Hf3Al4B2 (R32)

Hf3Al4B2 was derived from HfB2 (P6/mmm) by replacing 66.7% of the B by Al in an ordered pattern.

Method
Our DFT code relaxed the cell in r2SCAN, with our DFT code's soft PAW datasets, plane waves to 500 eV, Gaussian smearing of 0.1 eV. That geometry also served for RPA@r2SCAN (VASP). A copy was also relaxed with PBEsol (our DFT code).

Computing times, on virtual CPUs of a shared AMD EPYC server
Method | k-points | One run
r2SCAN (our DFT code) | 7×7×7 | 1.7 min on 1 CPU
r2SCAN (VASP) | 7×7×7 | not given
PBEsol (our DFT code) | 7×7×7 | 37 s on 1 CPU
OFR2 (VASP) | 7×7×7 | not given
LAK (VASP) | 7×7×7 | not given
HSE06 (our DFT code) | 7×7×7 | 95 s on 6 CPUs
HISS (our DFT code) | 7×7×7 | 86 s on 6 CPUs
RPA@r2SCAN (VASP) | n/a | not given
One run is the wall time to compute the 9-atom cell from scratch, at fixed geometry with those k-points, plus any analysis of its bands, orbitals and charges, which differs between methods. The RPA's time for a cell covers about twenty starts of its program, on the primitive cell and several k-meshes, which count as one run.

A machine-learned potential finds that this structure, once disturbed, distorts and gains at least 66 meV per atom. The RPA's numerical error is about 5 meV per atom in a crystal with a clear gap and 15 in one without, or at times three times that, so it doesn't resolve smaller differences. The density of states is a broadened average over interpolated bands, and can be 20% or more from the value at the Fermi level itself.

Structure
{"space_group": "R32 (No. 155, hexagonal axes)", "abc_angstrom": [6.617, 6.617, 10.796], "angles": [90, 90, 120], "sites": [["Al", "3a", 0, 0, 0], ["B", "6c", 0, 0, 0.3359], ["Al", "9d", 0, 0.3552, 0], ["Hf", "9e", 0, 0.6735, 0.5]]}

Properties
Formation energy (eV/atom): r2SCAN gives −0.269, PBEsol gives −0.229, RPA@r2SCAN gives −0.200
Volume per atom (Å³): r2SCAN gives 15.16, PBEsol gives 14.95
Bulk modulus (GPa): PBEsol gives 137
Density of states within 0.4 eV of E_F (states/eV per atom): r2SCAN gives 0.14, PBEsol gives 0.16
Shear modulus (GPa): PBEsol gives 77
Debye temperature from elasticity (K): PBEsol gives 411

It has no band gap in r2SCAN, and the states at the Fermi level are mainly Hf d. It has none in HSE06 or HISS either.

Stability
At 0 K, r2SCAN finds no imaginary vibration at the zone centre, though local-orbital optB88-vdW in the program CP2K finds it unstable, with imaginary vibration at the zone centre (down to 40i cm⁻¹).